Relaxed structures: FeAlO3

In FeAlO3, one Fe atom in 8 was replaced by Mn or Co. All runs used one cell of 40 atoms, in which the atoms and the lattice relaxed.

FeAlO3 (R32), spin-polarized, relaxed in PBEsol:
{"group": "R32", "cell": {"a": 4.885, "c": 13.312}, "sites": [["Al", "6c", 0, 0, 0.3958], ["Fe", "6c", 0, 0, 0.1051], ["O", "9d", 0, 0.3219, 0], ["O", "9e", 0, 0.7046, 0.5]]}

Mn substituting for Fe in FeAlO3 (R32), 1 in 8, spin-polarized, relaxed in PBEsol:
40
Lattice="-0.0001 -5.6345 -4.4326 -4.8793 2.8168 -4.4321 4.8799 2.8173 -4.4324" pbc="T T T"
Mn 0.003 -0.002 -12.015
O 0.961 -1.349 -11.126
O -1.642 -0.158 -11.126
O 0.691 1.5 -11.125
Al -2.429 -1.411 -9.703
Al 2.439 -1.405 -9.703
Al 0 2.808 -9.703
O -0.787 -1.458 -8.865
O -3.213 0.041 -8.88
O 1.659 0.041 -8.865
O -0.863 1.409 -8.865
O -3.336 -2.815 -8.838
O 4.108 -1.489 -8.837
O -0.763 4.295 -8.837
Al 0.003 -0.003 -8.032
Fe -0.005 -2.806 -7.473
Fe -2.421 1.406 -7.473
Fe 2.435 1.393 -7.472
O 0.731 -1.246 -6.653
O -1.438 -0.011 -6.653
O 0.716 1.249 -6.653
O 1.026 -4.204 -6.649
O -1.707 -2.995 -6.63
O 3.45 0.013 -6.631
O -4.147 1.212 -6.649
O -1.734 2.975 -6.631
O 3.13 2.985 -6.649
Fe -2.441 -1.415 -5.833
Fe 2.448 -1.413 -5.834
Fe 0.003 2.82 -5.834
Al 0.003 -0.002 -5.264
O -0.855 -1.418 -4.428
O -3.231 -0.057 -4.448
O 1.658 -0.038 -4.428
O -0.794 1.449 -4.428
O 1.573 2.825 -4.448
Al 0.016 -2.815 -3.596
Al -2.44 1.392 -3.596
Al 2.432 1.416 -3.596
Fe 0.003 -0.002 -1.467
